Relaxed structures from a DFT study of 3C-SiC (F-43m) with N on 3.12% of the Si sites (1.5×10²¹ cm⁻³); periodic array of neutral dopants, at the undoped r2SCAN lattice

They can include metastable forms, forms that only their symmetry keeps from distorting, and reference structures, such as a clean host or a free molecule. Many lattices were held, and may come from another functional.

A doped cell (32 C, 1 N and 31 Si atoms), relaxed in r2SCAN on the undoped crystal's lattice:
64
Lattice="8.7134 0 0 0 8.7134 0 0 0 8.7134" pbc="T T T"
N 0 0 0
Si 4.357 0 0
Si 6.557 2.156 0.023
Si 0 4.357 0
Si 4.357 4.357 0
Si 2.156 6.557 0.023
C 1.009 1.009 1.009
C 7.705 7.705 1.009
C 5.442 1.09 1.09
C 3.252 3.252 1.087
C 7.623 3.272 1.09
C 1.09 5.442 1.09
C 5.462 5.462 1.087
C 3.272 7.623 1.09
Si 6.557 0.023 2.156
Si 4.352 2.177 2.177
Si 8.69 2.156 2.156
Si 2.177 4.352 2.177
Si 6.536 4.361 2.177
Si 4.361 6.536 2.177
Si 0.023 6.557 2.156
Si 2.156 8.69 2.156
C 3.252 1.087 3.252
C 7.623 1.09 3.272
C 1.087 3.252 3.252
C 5.446 3.267 3.267
C 3.267 5.446 3.267
C 7.626 5.462 3.252
C 1.09 7.623 3.272
C 5.462 7.626 3.252
Si 0 0 4.357
Si 4.357 0 4.357
Si 2.177 2.177 4.352
Si 6.536 2.177 4.361
Si 0 4.357 4.357
Si 4.357 4.357 4.357
Si 2.177 6.536 4.361
Si 6.536 6.536 4.352
C 1.09 1.09 5.442
C 3.267 3.267 5.446
C 5.446 5.446 5.446
C 7.623 7.623 5.442
C 5.462 1.087 5.462
C 7.626 3.252 5.462
C 1.087 5.462 5.462
C 3.252 7.626 5.462
Si 4.361 2.177 6.536
Si 2.177 4.361 6.536
Si 6.536 4.352 6.536
Si 4.352 6.536 6.536
Si 2.156 0.023 6.557
Si 0.023 2.156 6.557
Si 8.69 6.557 6.557
Si 6.557 8.69 6.557
C 3.272 1.09 7.623
C 1.09 3.272 7.623
C 5.462 3.252 7.626
C 7.623 5.442 7.623
C 3.252 5.462 7.626
C 5.442 7.623 7.623
C 7.705 1.009 7.705
C 1.009 7.705 7.705
Si 2.156 2.156 8.69
Si 6.557 6.557 8.69

A doped cell (32 C, 1 N and 31 Si atoms, net moment 1 μB), relaxed in r2SCAN on the undoped crystal's lattice:
64
Lattice="8.7134 0 0 0 8.7134 0 0 0 8.7134" pbc="T T T"
Si 4.344 0.005 0.002
Si 6.528 2.184 0.038
Si 8.707 4.368 0.002
N 8.519 0.193 0.19
C 0.901 1.019 1.016
C 7.693 7.811 1.017
C 5.421 1.104 1.1
C 3.234 3.246 1.084
C 7.608 3.291 1.101
C 1.089 5.457 1.08
C 5.466 5.479 1.084
C 3.255 7.624 1.08
Si 0.02 6.589 2.137
Si 2.123 8.693 2.137
Si 6.528 0.042 2.181
Si 4.333 2.184 2.181
Si 8.671 2.184 2.181
Si 2.166 4.358 2.171
Si 6.528 4.38 2.181
Si 4.355 6.546 2.171
C 3.234 1.087 3.243
C 7.626 5.479 3.243
C 7.608 1.104 3.289
C 1.081 3.255 3.252
C 5.441 3.272 3.268
C 3.269 5.443 3.254
C 1.084 7.628 3.273
C 5.457 7.631 3.253
Si 0.001 4.35 4.347
Si 2.183 6.53 4.348
Si 4.363 8.712 4.347
Si 8.707 0.005 4.366
Si 2.166 2.174 4.355
Si 6.528 2.184 4.376
Si 4.355 4.358 4.355
Si 6.539 6.546 4.355
C 3.269 3.257 5.441
C 1.094 5.424 5.421
C 5.455 5.444 5.441
C 3.288 7.619 5.421
C 1.089 1.084 5.454
C 5.466 1.087 5.476
C 7.625 3.246 5.475
C 7.629 7.623 5.454
Si 4.355 2.173 6.543
Si 2.182 4.351 6.527
Si 6.539 4.358 6.543
Si 0.018 6.526 6.523
Si 4.361 6.53 6.527
Si 2.186 8.694 6.523
Si 0.02 2.14 6.586
Si 6.572 8.693 6.586
C 1.205 7.507 7.504
C 3.255 1.083 7.62
C 1.084 3.276 7.625
C 5.457 3.256 7.628
C 3.288 5.424 7.615
C 7.629 5.457 7.62
C 5.436 7.628 7.625
C 7.693 1.02 7.808
Si 2.123 2.14 8.69
Si 4.363 4.35 8.709
Si 2.187 6.526 8.691
Si 6.573 6.589 8.69
